Crystal record: NaLiNbO2 (P3m1)

This crystal was modelled from NaLiVO2 (P3m1; itself made from Li2VO2 by substitution) by replacing V by Nb.

VASP relaxed the cell in PBE, with PBE PAW potentials (Li_sv, O, Na_pv, Nb_sv), a 520 eV cutoff, Gaussian smearing of 0.1 eV. A copy was also relaxed with the machine-learned potential MACE-MPA-0.

Computing times, on virtual CPUs of a shared server
Method | k-points | One run
PBE (VASP) | 14×14×4 | 60 s on 1 CPU
revTPSS (VASP) | 14×14×4 | 25 min on 1 CPU
MACE-MPA-0 | n/a | under 1 s on 1 CPU
One run is the wall time to compute the 5-atom cell from scratch, at fixed geometry with those k-points, plus any analysis of its bands, orbitals and charges, which differs between methods.

A machine-learned potential finds that this structure, once disturbed, distorts and gains at least 35 meV per atom. The density of states is a broadened average over interpolated bands, and can be 20% or more from the value at the Fermi level itself.

The crystal is trigonal (P3m1). Its primitive cell in fractional coordinates:
a, b, c = 2.939, 2.939, 8.644 Å; α, β, γ = 90°, 90°, 60°
Li 0.3333 0.3333 0.7917
O 0.6667 0.6667 0.6784
O 0.3333 0.3333 0.3511
Na 0.6667 0.6667 0.1685
Nb 0 0 0.5103

Formation energy (eV/atom): PBE gives −1.690, MACE-MPA-0 gives −1.748
Volume per atom (Å³): PBE gives 12.93, MACE-MPA-0 gives 13.30
Bulk modulus (GPa): MACE-MPA-0 gives 79
Density of states at E_F (states/eV per atom): PBE gives 0.36

It has no band gap in PBE. Local-orbital PBE in the program CP2K has no result, as it failed a test of convergence.

At 0 K, MACE-MPA-0 finds it unstable, with imaginary vibration in a supercell of 80 atoms (down to 123i cm⁻¹).